Trigonal Pd2AgSn2 from first principles

The starting structure is a calculated one from the Alexandria database (agm003394253).

How was it computed?
r2SCAN: meta-GGA DFT (our DFT code), gave the structure
HSE06: hybrid DFT (our DFT code), relaxed for itself

Computing times, on virtual CPUs of a shared Intel Xeon server
Method | k-points | One run
r2SCAN (our DFT code) | 10×10×7 | 71 s on 1 CPU
r2SCAN+D3(BJ) (our DFT code) | 10×10×7 | 63 s on 1 CPU
HSE06 (our DFT code) | 8×8×6 | 89 s on 4 CPUs
One run is the wall time to compute the 5-atom cell from scratch, at fixed geometry with those k-points, plus any analysis of its bands, orbitals and charges, which differs between methods.

The plasma energy is the unscreened one, from the bands' slopes on the Fermi surface, which was sampled on a fine grid of its own, and not on the k-mesh. It is not the plasmon's energy, which is shifted by transitions between bands. Among metals that have been measured, Drude fits to optical data mostly come within 10% of such values for simple and noble metals. They are up to about 40% lower for transition metals and their compounds, and lower still for strongly correlated ones. The mean over directions is a root mean square. The resistivity is only the part that phonons cause in a perfect, ordered crystal, by the Boltzmann equation with harmonic phonons and no thermal expansion. In tests, half of 74 compounds measured 1.1 to 2 times r2SCAN's value, or 1.2 to 2.1 times PBEsol's, in part from their defects. A quarter measured more, carbides often several times as much, and a few about a third less than was computed. The mean over directions is the inverse of the mean conductivity, and is near a polycrystal's value. HSE06 tends to make a metal's bands too wide and its moments too large, so a GGA is often nearer to measurement.

Where are the atoms?
The crystal is trigonal (P-3m1). Its primitive cell in fractional coordinates:
a, b, c = 4.556, 4.556, 5.47 Å; α, β, γ = 90°, 90°, 120°
Pd 0.3333 0.6667 0.1773
Pd 0.6667 0.3333 0.8227
Ag 0 0 0
Sn 0.3333 0.6667 0.6728
Sn 0.6667 0.3333 0.3272

What does the calculation predict?
Formation energy (eV/atom): r2SCAN gives −0.364, HSE06 gives −0.493
Volume per atom (Å³): r2SCAN gives 19.67, HSE06 gives 19.77
Resistivity from phonons at 300 K (mean over directions), in μΩ cm: r2SCAN gives 10.5
Drude plasma energy (mean over directions), in eV: r2SCAN gives 5.57

It has no band gap in r2SCAN, and the states at the Fermi level are mainly Sn p and Pd d. It has none in HSE06 either. Local-orbital optB88-vdW in the program CP2K disagrees on the formation energy, giving −0.205 eV/atom.

What is known of its stability?
At 0 K, r2SCAN finds no imaginary vibration in a supercell of 90 atoms.